InFeB2O6 (R-3)

The starting structure is a calculated one, made by putting other elements into a structure from the Materials Project or the Crystallography Open Database and relaxing it with the learned potential PET-OMat.

How was it computed?
HSE06: hybrid DFT (our DFT code), gave the structure
r2SCAN: meta-GGA DFT (our DFT code), relaxed for itself
r2SCAN+SOC: meta-GGA DFT (VASP), at the HSE06 geometry

Computing times, on virtual CPUs of a shared AMD EPYC server
Method | k-points | One run
HSE06 (our DFT code) | 4×4×4 | 75 s on 1 CPU
r2SCAN (our DFT code) | 7×7×7 | 79 s on 1 CPU
r2SCAN+rVV10 (our DFT code) | 7×7×7 | 55 s on 2 CPUs
r2SCAN+SOC (VASP) | 7×7×7 | not given
TASK (VASP) | 7×7×7 | not given
ωB97X (VASP) | 4×4×4 | not given
PBEsol+DMFT (w2dynamics) | 10×10×10 | not given
One run is the wall time to compute the 10-atom cell from scratch, at fixed geometry with those k-points, plus any analysis of its bands, orbitals and charges, which differs between methods. Semilocal runs correct the energies, forces and stresses of HSE06 (our DFT code) for a coarse k-mesh, and a single run's time leaves them out. DMFT's k-points and times are for primitive cells, which can have fewer atoms, and one run covers its bands and all the iterations of its loop.

The HSE06 k-mesh is coarse, which can put its gap about 0.05 eV off. Bulk InFeB2O6 was computed with parallel spins. At its relaxed geometry under PBEsol, the lower of two antiparallel starts ends about 40 meV per magnetic atom lower, so the moment, gap and stability given are not the ground state's.

Where are the atoms?
Trigonal, R-3 (No. 148, hexagonal axes), with a = 4.728 Å, c = 15.046 Å
B 6c (0, 0, 0.2543)
O 18f (0.3683, 0.0515, 0.0800)
Fe 3a (0, 0, 0)
In 3b (0, 0, 1/2)

What does the calculation predict?
Band gap (eV): HSE06 gives 3.56, r2SCAN gives 1.71, r2SCAN+SOC gives 1.58
Formation energy (eV/atom): HSE06 gives −2.128, r2SCAN gives −2.194
Spin moment per atom (μB): HSE06 gives 0.50, r2SCAN gives 0.50, r2SCAN+SOC gives 0.50
Volume per atom (Å³): HSE06 gives 9.71, r2SCAN gives 9.73
Harmonic-mean hole mass (m_e): r2SCAN gives 1.75

ωB97X typically makes a semiconductor's gap 4.2 eV too wide. The hybrid ωB97X in the program VASP disagrees on the band gap, giving 8.52 eV. LDA in the program GPAW disagrees on the band gap, giving 0.50 eV. Dynamical mean-field theory (PBEsol+DMFT in w2dynamics; U = 7.2 eV and J = 0.82 eV on Fe d; a static U of 8 eV on O p) describes the paramagnet at 600 K. Such results depend on U and J, and a gap is typically 0.6 eV off. The paramagnet is an insulator, whose states are 47% Fe d just below the gap and 84% just above. It has a gap of about 4.7 eV and unscreened d moments of up to 4.7 μB.

What is known of its stability?
At 0 K, HSE06 finds no imaginary vibration at the zone centre.